SnSiGeAs4 (P2)

SnSiGeAs4 was derived from Si3As4 (P-43m) by replacing 66.7% of the Si by Ge in an ordered pattern, then making a 2 + 2 superlattice of Ge and Sn (100) planes.

Structure relaxed by PBE in a DFT program. Relaxed separately: the machine-learned potential MACE-MPA-0+D3(BJ).

Computing times, on virtual CPUs of a shared Intel Xeon (Granite Rapids) server
Method | k-points | One run
PBE | 5×5×3 | 3.8 min on 2 CPUs
MACE-MPA-0+D3(BJ) | n/a | under 1 s on 1 CPU
One run is the wall time to compute the 14-atom cell from scratch, at fixed geometry with those k-points, plus any analysis of its bands, orbitals and charges, which differs between methods.

{"space_group": "P2 (No. 3)", "abc_angstrom": [5.44, 11.339, 5.673], "angles": [90, 90.06, 90], "sites": [["Sn", "1a", 0, 0.247, 0], ["Ge", "1a", 0, 0.7532, 0], ["Ge", "1b", 0, 0.9946, 0.5], ["Sn", "1b", 0, 0.5048, 0.5], ["Si", "1c", 0.5, 0.9939, 0], ["Si", "1c", 0.5, 0.5063, 0], ["As", "2e", 0.3177, 0.3669, 0.2714], ["As", "2e", 0.2845, 0.8618, 0.271], ["As", "2e", 0.6983, 0.1253, 0.2841], ["As", "2e", 0.7017, 0.646, 0.2581]]}

Si has 4 As at 2.42 to 2.45 Å; Sn has 4 As at 2.66 to 2.68 Å; Ge has 4 As at 2.50 to 2.53 Å.

At 0 K, MACE-MPA-0+D3(BJ) finds no imaginary vibration in a supercell of 56 atoms.

Method | Formation energy (eV/atom) | Volume per atom (Å³) | Bulk modulus (GPa)
PBE | −0.011 | 24.99 | n/a
MACE-MPA-0+D3(BJ) | 0.016 | 23.96 | 50

It has no band gap in PBE.